Monoclinic Hf2TaS2Se4 from first principles

The starting structure is that of HfSe2 (P-3m1), with 1/3 of the Se replaced by S and 1/3 of the Hf replaced by Ta in one ordered arrangement.

How was it computed?
We optimised the atoms and lattice with plane-wave PBE+D3(BJ) in VASP, keeping the symmetry.

Computing times, on virtual CPUs of a shared server
Method | k-points | One run
PBE+D3(BJ) (VASP) | 9×6×9 | 2.2 min on 4 CPUs
r2SCAN+rVV10 (VASP) | 9×6×9 | 6.1 min on 8 CPUs
One run is the wall time to compute the 9-atom cell from scratch, at fixed geometry with those k-points, plus any analysis of its bands, orbitals and charges, which differs between methods.

The density of states is a broadened average over interpolated bands, and can be 20% or more from the value at the Fermi level itself. The formation energy's elemental references include the S8 molecule. The k-mesh alone can make changes of about 3% in the density of states, so its trend here is hardly resolved.

What does the calculation predict?
Property | PBE+D3(BJ)
Formation energy (eV/atom) | −1.245
Volume per atom (Å³) | 22.19
Density of states at E_F (states/eV per atom) | 0.30

It has no band gap in PBE+D3(BJ), and the states at the Fermi level are mainly Ta d and Hf d.

Where are the atoms?
The crystal is monoclinic (Cm). Its primitive cell in JSON:
{"lattice_angstrom": [[0.0, 3.569, 0.0], [-0.0232, 0.0, 6.0222], [9.2902, -1.7845, -0.0355]], "species": ["S", "S", "Se", "Se", "Se", "Se", "Hf", "Hf", "Ta"], "fractional": [[0.8852, 0.7563, 0.7704], [0.4421, 0.2482, 0.8843], [0.2263, 0.7282, 0.4526], [0.7824, 0.2684, 0.5648], [0.5534, 0.7293, 0.1067], [0.1112, 0.2697, 0.2225], [0.996, 0.0027, 0.992], [0.6675, 0.9986, 0.3349], [0.336, 0.9986, 0.6719]]}